Relaxed structures: LaNbO4

In LaNbO4, one Nb atom in 4 was replaced by Ge, Ru or Hf. All runs used one cell of 24 atoms, in which the atoms and the lattice relaxed.

LaNbO4 (C2/c), relaxed in r2SCAN:
{"group": "C2/c", "cell": {"a": 7.39, "b": 11.561, "c": 5.235, "beta": 131.4}, "sites": [["La", "4e", 0, 0.1289, 0.75], ["Nb", "4e", 0, 0.3938, 0.25], ["O", "8f", 0.1496, 0.2951, 0.1603], ["O", "8f", 0.2382, 0.4666, 0.6801]]}

LaNbO4 (C2/c), relaxed in r2SCAN+D3(BJ):
{"group": "C2/c", "cell": {"a": 7.339, "b": 11.488, "c": 5.203, "beta": 130.96}, "sites": [["La", "4e", 0, 0.1295, 0.75], ["Nb", "4e", 0, 0.3957, 0.25], ["O", "8f", 0.1496, 0.2948, 0.1613], ["O", "8f", 0.2366, 0.4673, 0.6845]]}

Ge substituting for Nb in LaNbO4 (C2/c), 1 in 4, spin-polarized, relaxed in r2SCAN (doubtful: the cell's symmetry or starting geometry may have kept it from a lower structure):
24
Lattice="0.133 -5.83 3.7975 0.133 5.83 3.7975 -7.5856 0 0.2555" pbc="T T T"
O -2.427 -0.504 0.693
La -0.915 1.451 0.981
O -6.988 -0.504 1.525
O -5.032 -2.41 2.633
O -4.381 0.504 2.571
O -1.208 3.363 2.56
La -2.793 -1.455 2.946
Nb -2.723 4.383 2.953
Nb -6.559 -1.447 3.063
O -0.489 -2.467 3.2
O -1.153 0.437 3.255
O -4.251 3.42 3.383
O -3.12 -3.402 4.573
O -6.162 -0.445 4.596
O -6.847 2.45 4.654
Nb -0.782 1.443 4.779
Ge -4.575 -4.369 4.907
La -4.575 1.465 4.907
O -6.03 -3.402 5.24
O -2.987 -0.445 5.218
O -2.302 2.45 5.159
O -0.41 0.437 6.302
La -6.357 -1.455 6.867
O -4.768 0.504 7.243

Ge substituting for Nb in LaNbO4 (C2/c), 1 in 4, spin-polarized, relaxed in PBEsol (doubtful: the cell's symmetry or starting geometry may have kept it from a lower structure):
24
Lattice="0.135 -5.7684 3.7768 0.135 5.7684 3.7768 -7.5349 0 0.2484" pbc="T T T"
O -2.425 -0.488 0.693
La -0.908 1.441 0.975
O -6.926 -0.488 1.506
O -4.986 -2.394 2.625
O -4.345 0.484 2.57
O -1.184 3.317 2.552
La -2.769 -1.444 2.925
Nb -6.515 -1.43 3.049
La -6.447 4.324 3.051
O -0.498 -2.452 3.175
O -1.121 0.412 3.223
O -4.23 3.375 3.351
O -3.078 -3.345 4.544
O -6.134 -0.424 4.583
O -6.792 2.435 4.645
Nb -0.773 1.417 4.752
Ge -4.541 -4.318 4.876
La -4.541 1.447 4.876
O -2.29 2.435 5.107
O -6.003 -3.345 5.209
O -2.947 -0.424 5.169
O -0.426 0.412 6.281
Nb -2.566 -1.43 6.704
O -4.736 0.484 7.183

Ge substituting for Nb in LaNbO4 (C2/c), 1 in 4, spin-polarized, relaxed in r2SCAN+D3(BJ) (doubtful: the cell's symmetry or starting geometry may have kept it from a lower structure):
24
Lattice="0.1412 -5.8024 3.7939 0.1412 5.8024 3.7939 -7.55 0 0.2377" pbc="T T T"
O -2.421 -0.493 0.7
La -0.908 1.447 0.978
Ge -4.683 1.439 1.097
O -6.946 -0.493 1.494
O -5.009 -2.401 2.627
O -4.367 0.489 2.562
O -1.2 3.349 2.554
La -2.773 -1.45 2.938
Nb -6.525 -1.418 3.043
O -0.476 -2.454 3.196
O -1.122 0.421 3.24
O -4.217 3.402 3.361
O -3.096 -3.388 4.553
O -6.135 -0.43 4.589
O -6.808 2.44 4.638
Nb -0.767 1.419 4.772
La -4.542 1.46 4.891
O -2.276 2.44 5.144
O -5.989 -3.388 5.229
O -2.95 -0.43 5.193
O -0.413 0.421 6.305
Nb -2.56 -1.418 6.739
La -6.311 -1.45 6.844
O -4.717 0.489 7.22

Ge substituting for Nb in LaNbO4 (C2/c), 1 in 4, spin-polarized, relaxed in HSE06 (doubtful: the cell's symmetry or starting geometry may have kept it from a lower structure):
24
Lattice="0.1583 -5.8401 3.8162 0.1583 5.8401 3.8162 -7.5342 0 0.2044" pbc="T T T"
O -2.404 -0.489 0.707
La -0.902 1.451 0.98
Ge -4.669 1.356 1.082
O -6.934 -0.489 1.456
O -1.249 3.413 2.521
O -5.011 -2.39 2.623
O -4.367 0.478 2.572
La -2.739 -1.445 2.926
Nb -6.479 -1.363 3.03
La -6.442 4.395 3.053
O -1.108 0.441 3.248
O -0.397 -2.428 3.255
O -4.169 3.45 3.356
O -3.088 -3.479 4.517
O -6.087 -0.441 4.613
O -6.798 2.427 4.585
Nb -0.744 1.406 4.796
La -4.511 1.487 4.898
O -2.935 -0.441 5.183
O -2.224 2.427 5.211
O -5.934 -3.479 5.279
O -0.379 0.441 6.343
Nb -2.543 -1.363 6.766
O -4.655 0.478 7.224

Ru substituting for Nb in LaNbO4 (C2/c), 1 in 4, spin-polarized, relaxed in r2SCAN:
24
Lattice="0.2894 -5.7651 3.952 0.2894 5.7651 3.952 -7.2782 0 -0.055" pbc="T T T"
O -2.56 -0.378 0.742
Ru -4.477 1.087 0.954
O -6.394 -0.378 1.166
O -4.782 -2.322 2.529
O -1.122 3.408 2.59
O -4.272 0.416 2.664
Nb -6.173 -1.161 2.903
La -6.126 4.235 2.876
La -2.537 -1.53 2.983
O -0.79 0.358 3.212
O -0.263 -2.358 3.324
O -3.882 3.443 3.331
O -6.448 2.355 4.526
O -2.852 -3.423 4.564
O -5.883 -0.366 4.632
La -0.548 -4.28 4.933
Nb -0.548 1.171 4.933
La -4.187 1.544 4.906
O -5.522 -3.423 5.248
O -2.491 -0.366 5.179
O -1.926 2.355 5.285
O -0.306 0.358 6.655
Nb -2.202 -1.161 6.908
O -4.102 0.416 7.148

Ru substituting for Nb in LaNbO4 (C2/c), 1 in 4, spin-polarized, relaxed in PBEsol:
24
Lattice="0.2981 -5.7028 3.9475 0.2981 5.7028 3.9475 -7.1778 0 -0.0783" pbc="T T T"
O -2.565 -0.357 0.761
Ru -4.412 1.045 0.938
O -6.258 -0.357 1.115
O -4.706 -2.308 2.513
O -1.099 3.367 2.583
O -4.25 0.393 2.673
Nb -6.075 -1.113 2.88
La -6.033 4.18 2.855
La -2.493 -1.523 2.968
O -0.737 0.344 3.171
O -0.248 -2.335 3.318
O -3.819 3.395 3.311
O -2.8 -3.381 4.544
O -6.345 2.335 4.499
O -5.825 -0.348 4.64
La -0.525 -4.221 4.925
Nb -0.525 1.122 4.925
La -4.114 1.533 4.885
O -2.402 -0.348 5.13
O -5.427 -3.381 5.227
O -1.882 2.335 5.272
O -0.312 0.344 6.678
Nb -2.152 -1.113 6.891
O -3.977 0.393 7.098

Ru substituting for Nb in LaNbO4 (C2/c), 1 in 4, spin-polarized, relaxed in r2SCAN+D3(BJ):
24
Lattice="0.2921 -5.7355 3.9464 0.2921 5.7355 3.9464 -7.2487 0 -0.062" pbc="T T T"
O -2.561 -0.372 0.747
Ru -4.457 1.076 0.948
O -6.354 -0.372 1.149
O -4.759 -2.318 2.523
O -1.115 3.383 2.589
O -4.266 0.41 2.663
Nb -6.145 -1.15 2.892
La -6.098 4.212 2.867
La -2.524 -1.524 2.975
O -0.773 0.353 3.197
O -0.259 -2.352 3.315
O -3.864 3.418 3.319
O -6.418 2.35 4.516
O -2.837 -3.399 4.558
O -5.868 -0.36 4.627
La -0.541 -4.255 4.925
Nb -0.541 1.159 4.925
La -4.165 1.537 4.894
O -5.494 -3.399 5.231
O -2.463 -0.36 5.161
O -1.913 2.35 5.272
O -0.309 0.353 6.653
Nb -2.186 -1.15 6.897
O -4.065 0.41 7.125

Ru substituting for Nb in LaNbO4 (C2/c), 1 in 4, spin-polarized, relaxed in HSE06:
24
Lattice="0.2853 -5.7637 3.936 0.2853 5.7637 3.936 -7.2636 0 -0.0484" pbc="T T T"
O -2.541 -0.382 0.734
Ru -4.468 1.095 0.954
O -6.396 -0.382 1.174
O -4.777 -2.309 2.519
O -4.254 0.42 2.643
O -1.125 3.419 2.578
Nb -6.163 -1.162 2.896
La -6.118 4.236 2.872
La -2.534 -1.528 2.972
O -0.8 0.36 3.206
O -0.263 -2.344 3.314
O -3.874 3.454 3.324
O -2.852 -3.436 4.547
O -6.442 2.341 4.511
O -5.864 -0.37 4.613
La -0.551 -4.281 4.914
Nb -0.551 1.171 4.914
La -4.183 1.543 4.89
O -5.515 -3.436 5.233
O -2.503 -0.37 5.166
O -1.924 2.341 5.269
O -0.302 0.36 6.622
Nb -2.203 -1.162 6.883
O -4.112 0.42 7.136

Ru substituting for Nb in LaNbO4 (C2/c), 1 in 4, spin-polarized, relaxed in CAM-B3LYP (doubtful: the reference from which the result counts may be unsound):
24
Lattice="0.28 -5.7915 3.9407 0.28 5.7915 3.9407 -7.318 0 -0.0346" pbc="T T T"
O -2.544 -0.391 0.726
Ru -4.504 1.115 0.964
O -6.464 -0.391 1.201
O -4.821 -2.316 2.532
O -4.272 0.431 2.643
O -1.139 3.436 2.583
Nb -6.217 -1.184 2.913
La -6.168 4.261 2.889
La -2.56 -1.531 2.978
O -0.824 0.366 3.226
O -0.271 -2.355 3.32
O -3.906 3.476 3.336
O -6.5 2.35 4.53
O -2.883 -3.455 4.558
O -5.903 -0.378 4.618
La -0.565 -4.306 4.922
Nb -0.565 1.192 4.922
La -4.224 1.546 4.904
O -2.545 -0.378 5.191
O -5.564 -3.455 5.251
O -1.947 2.35 5.279
O -0.305 0.366 6.617
Nb -2.23 -1.184 6.895
O -4.176 0.431 7.166

Hf substituting for Nb in LaNbO4 (C2/c), 1 in 4, spin-polarized, relaxed in r2SCAN:
24
Lattice="0.2827 -5.7485 3.982 0.2827 5.7485 3.982 -7.3217 0 -0.0372" pbc="T T T"
O -2.647 -0.334 0.727
Hf -4.505 1.063 0.972
O -6.363 -0.334 1.217
O -4.815 -2.382 2.63
O -1.162 3.433 2.652
O -4.301 0.284 2.826
La -2.522 -1.497 2.966
Nb -6.157 -1.144 2.971
La -6.206 4.252 2.96
O -0.787 0.401 3.206
O -0.245 -2.315 3.312
O -3.913 3.367 3.296
O -2.784 -3.338 4.602
O -6.497 2.339 4.584
O -6.028 -0.377 4.734
La -0.562 -4.193 4.973
Nb -0.562 1.151 4.973
La -4.223 1.458 4.954
O -2.417 -0.377 5.175
O -5.662 -3.338 5.307
O -1.948 2.339 5.324
O -0.336 0.401 6.74
Nb -2.288 -1.144 6.937
O -4.144 0.284 7.082

Hf substituting for Nb in LaNbO4 (C2/c), 1 in 4, spin-polarized, relaxed in PBEsol:
24
Lattice="0.2855 -5.7005 3.9692 0.2855 5.7005 3.9692 -7.2337 0 -0.0486" pbc="T T T"
O -2.618 -0.337 0.753
Hf -4.45 1.064 0.962
O -6.281 -0.337 1.171
O -4.752 -2.361 2.601
O -1.145 3.391 2.639
O -4.265 0.279 2.829
Nb -6.085 -1.106 2.943
La -6.124 4.2 2.933
La -2.49 -1.5 2.96
O -0.74 0.373 3.171
O -0.235 -2.309 3.302
O -3.861 3.339 3.292
O -2.731 -3.303 4.566
O -6.413 2.325 4.563
O -5.971 -0.351 4.726
La -4.164 1.459 4.931
La -0.547 -4.153 4.955
Nb -0.547 1.109 4.955
O -2.357 -0.351 5.136
O -5.598 -3.303 5.296
O -1.915 2.325 5.299
O -0.355 0.373 6.74
Nb -2.243 -1.106 6.919
O -4.063 0.279 7.034

Hf substituting for Nb in LaNbO4 (C2/c), 1 in 4, spin-polarized, relaxed in r2SCAN+D3(BJ):
24
Lattice="0.2841 -5.7222 3.9755 0.2841 5.7222 3.9755 -7.2953 0 -0.0417" pbc="T T T"
O -2.64 -0.332 0.732
Hf -4.489 1.058 0.968
O -6.337 -0.332 1.203
O -4.798 -2.377 2.626
O -1.156 3.408 2.647
O -4.289 0.282 2.825
La -2.511 -1.491 2.959
Nb -6.136 -1.135 2.963
La -6.182 4.231 2.953
O -0.77 0.393 3.194
O -0.241 -2.315 3.306
O -3.895 3.345 3.285
O -2.771 -3.313 4.598
O -6.472 2.336 4.576
O -6.011 -0.37 4.728
La -4.204 1.455 4.943
La -0.557 -4.174 4.964
Nb -0.557 1.141 4.964
O -2.398 -0.37 5.159
O -5.638 -3.313 5.289
O -1.937 2.336 5.31
O -0.343 0.393 6.735
Nb -2.273 -1.135 6.923
O -4.12 0.282 7.062

Hf substituting for Nb in LaNbO4 (C2/c), 1 in 4, spin-polarized, relaxed in CAM-B3LYP (doubtful: the reference from which the result counts may be unsound):
24
Lattice="0.299 -5.7907 4.0188 0.299 5.7907 4.0188 -7.2464 0 -0.073" pbc="T T T"
O -2.604 -0.307 0.725
Hf -4.454 0.906 0.959
O -6.304 -0.307 1.193
O -4.803 -2.345 2.574
O -1.118 3.475 2.62
O -4.259 0.256 2.865
La -2.507 -1.505 2.969
Nb -6.107 -1.126 2.985
La -6.103 4.286 2.968
O -0.748 0.422 3.217
O -0.245 -2.315 3.39
O -3.806 3.446 3.363
O -2.892 -3.353 4.635
O -6.42 2.327 4.583
O -5.98 -0.398 4.753
La -0.532 -4.207 5.014
Nb -0.532 1.133 5.014
La -4.155 1.483 4.978
O -2.331 -0.398 5.203
O -5.419 -3.353 5.321
O -1.89 2.327 5.372
O -0.316 0.422 6.812
Nb -2.203 -1.126 6.97
O -4.051 0.256 7.09
